Crystal record: GdIr2Si (Pnma)

The starting structure is that of TmPt2Si (Pnma), with Tm replaced by Gd, and Pt replaced by Ir.

Method
VASP relaxed the atoms and the lattice in PBE+U, with PBE PAW potentials (Si, Gd, Ir), a 520 eV cutoff, Gaussian smearing of 0.1 eV, U = 6 eV on Gd f and 4×4×5 k-points along the computed cell's own vectors. The spins are collinear and spin–orbit coupling is left out, so no moment has an orbital part. An atom's moment is the part within a sphere round it, so the atoms' moments needn't add up to the cell's. In a test, a search of spin orders like the one below ended with antiparallel spins for three in four known antiferromagnets, and with parallel ones for seven in eight ferromagnets.

Computing times, on virtual CPUs of a shared server
Method | k-points | Work | Runs | Total CPU time
PBE+U (VASP) | 4×4×5 | 1 cell of 16 atoms, relaxed | 5 | 13 h
A total includes any relaxation, mostly from another method's geometry, and further runs for band edges, spin states, other properties or references, whose cells and meshes can differ.

The PBE+U formation energy is against the pure elements, each relaxed by the same method, and has no fitted corrections. In a test on known compounds, such values lay typically 0.05 eV per atom from measured enthalpies, and over 0.18 in one case of ten. It doesn't show whether the crystal is stable against other compounds.

Structure
The crystal is orthorhombic (Pnma). Its 16-atom cell in POSCAR format:
GdIr2Si
1.0
7.0982 0 0
0 7.0436 0
0 0 5.52
Si Gd Ir
4 4 8
Direct
0.6151 0.75 0.6287
0.1151 0.75 0.8713
0.3849 0.25 0.3713
0.8849 0.25 0.1287
0.9786 0.75 0.3735
0.4786 0.75 0.1265
0.0214 0.25 0.6265
0.5214 0.25 0.8735
0.8254 0.5488 0.8931
0.3254 0.9512 0.6069
0.1746 0.0488 0.1069
0.6746 0.4512 0.3931
0.1746 0.4512 0.1069
0.6746 0.0488 0.3931
0.8254 0.9512 0.8931
0.3254 0.5488 0.6069

Spin moments in μB, in the same order of atoms:
PBE+U: −0.01 −0.01 −0.01 −0.01 6.89 6.89 6.89 6.89 −0.07 −0.07 −0.07 −0.07 −0.07 −0.07 −0.07 −0.07

Results
Property | Method and value
Net spin moment of the 16-atom cell | PBE+U gives 28.06 μB
Formation energy | PBE+U gives −0.816 eV/atom
Volume | PBE+U gives 17.25 Å³ per atom

In PBE+U the state given has parallel spins, and no gap or one of under 0.1 eV. Its spins started with sizes of 7 μB on Gd. The crystal was first relaxed from a start with parallel spins, and two other patterns of signs were then tried at that geometry. The first state is the one given. The nearest other had antiparallel spins that cancel, and lay within 1 meV per atom of Gd of it, above or below. So small a difference leaves the true order open. The relaxation kept the symmetry of the atoms and their starting spins. Any distortions of under 0.02 Å were then averaged out.